CuGeAs2 (I-42d)

CuGeAs2 was derived from ZnGeAs2 (I-42d) by replacing Zn by Cu.

How was it computed?
PBEsol: plane-wave DFT, gave the structure
HSE06: hybrid DFT, relaxed for itself
PET-OMAD-S: machine-learned potential, relaxed for itself

Computing times, on virtual CPUs of a shared AMD EPYC server
Method | k-points | One run
PBEsol | 8×8×8 | 85 s on 1 CPU
r2SCAN | 8×8×8 | 57 s on 1 CPU
HISS | 8×8×8 | 56 s on 16 CPUs
HSE06 | 8×8×8 | 56 s on 16 CPUs
PET-OMAD-S | n/a | under 1 s on 1 CPU
One run is the wall time to compute the 8-atom cell from scratch, at fixed geometry with those k-points, plus any analysis of its bands, orbitals and charges, which differs between methods.

HSE06 tends to make a metal's bands too wide and its moments too large, so a GGA is often nearer to measurement. The density of states is a broadened average over interpolated bands, and can be 20% or more from the value at the Fermi level itself.

What does the calculation predict?
Formation energy (eV/atom): PBEsol gives 0.032, HSE06 gives 0.010, PET-OMAD-S gives 0.044
Volume per atom (Å³): PBEsol gives 21.04, HSE06 gives 21.46, PET-OMAD-S gives 21.07
Bulk modulus (GPa): PBEsol gives 77, PET-OMAD-S gives 74
Density of states at E_F (states/eV per atom): PBEsol gives 0.48, HSE06 gives 0.41
Shear modulus (GPa): PBEsol gives 16, PET-OMAD-S gives 12
Highest phonon at Γ (cm⁻¹): PBEsol gives 254, HSE06 gives 262, PET-OMAD-S gives 252

It has no band gap in PBEsol. It has none in HISS or HSE06 either.

What is known of its stability?
At 0 K, PBEsol finds no imaginary vibration at the zone centre. In PBEsol it is unstable against its elements.

Where are the atoms?
The crystal is tetragonal (I-42d). Its primitive cell in extended XYZ format, in Å:
8
Lattice="-2.7771 2.7771 5.456 2.7771 -2.7771 5.456 2.7771 2.7771 -5.456" pbc="T T T"
Cu 0 2.777 2.728
Cu 0 0 0
Ge 2.777 0 2.728
Ge 0 0 5.456
As 1.389 1.496 4.092
As 1.496 -1.389 6.82
As 1.389 1.281 -1.364
As 1.281 4.166 1.364